Relaxed structures: SiC

The amount of B in strained SiC was varied, by putting it in place of one C atom (site 1 of 2) in cells of 32 and 8 atoms. In each cell the atoms and the lattice normal to the strained plane relaxed.

SiC (P63mc), under +4.5% of biaxial strain in the (0001) plane, relaxed in PBE (VASP):
{"group": "P6_3mc", "cell": {"a": 3.233, "c": 10.052}, "sites": [["C", "2a", 0, 0, 0.0004], ["C", "2b", "1/3", "2/3", 0.7513], ["Si", "2a", 0, 0, 0.311], ["Si", "2b", "1/3", "2/3", 0.5612]]}

B substituting for C (site 1 of 2) in SiC (P63mc), under +4.5% of biaxial strain in the (0001) plane, 6.25% B, relaxed in PBE (VASP):
{"group": "P3m1", "cell": {"a": 6.466, "c": 10.118}, "sites": [["B", "1a", 0, 0, 0.2511], ["C", "1b", "1/3", "2/3", 0.7516], ["C", "1c", "2/3", "1/3", 0.0008], ["C", "1c", "2/3", "1/3", 0.4999], ["C", "3d", 0.0008, 0.5004, 0.2511], ["C", "3d", 0.1678, 0.3357, 0.9977], ["C", "3d", 0.1681, 0.3362, 0.5029], ["C", "3d", 0.3338, 0.1669, 0.7511], ["Si", "1a", 0, 0, 0.0564], ["Si", "1b", "1/3", "2/3", 0.5637], ["Si", "1c", "2/3", "1/3", 0.3107], ["Si", "1c", "2/3", "1/3", 0.8115], ["Si", "3d", 0.001, 0.5005, 0.0609], ["Si", "3d", 0.1671, 0.3342, 0.8101], ["Si", "3d", 0.1696, 0.3392, 0.3136], ["Si", "3d", 0.3337, 0.1668, 0.5614]]}

B substituting for C (site 1 of 2) in SiC (P63mc), under +4.5% of biaxial strain in the (0001) plane, 25% B, relaxed in PBE (VASP):
8
Lattice="1.6166 2.8 0 1.6166 -2.8 0 0 0 -10.4367" pbc="T T T"
C 0 0 -10.334
Si 0 0 -8.443
C 1.617 -0.933 -7.83
Si 1.617 -0.933 -5.927
C 0 0 -5.309
Si 0 0 -3.411
B 1.617 0.933 -2.551
Si 1.617 0.933 -0.53
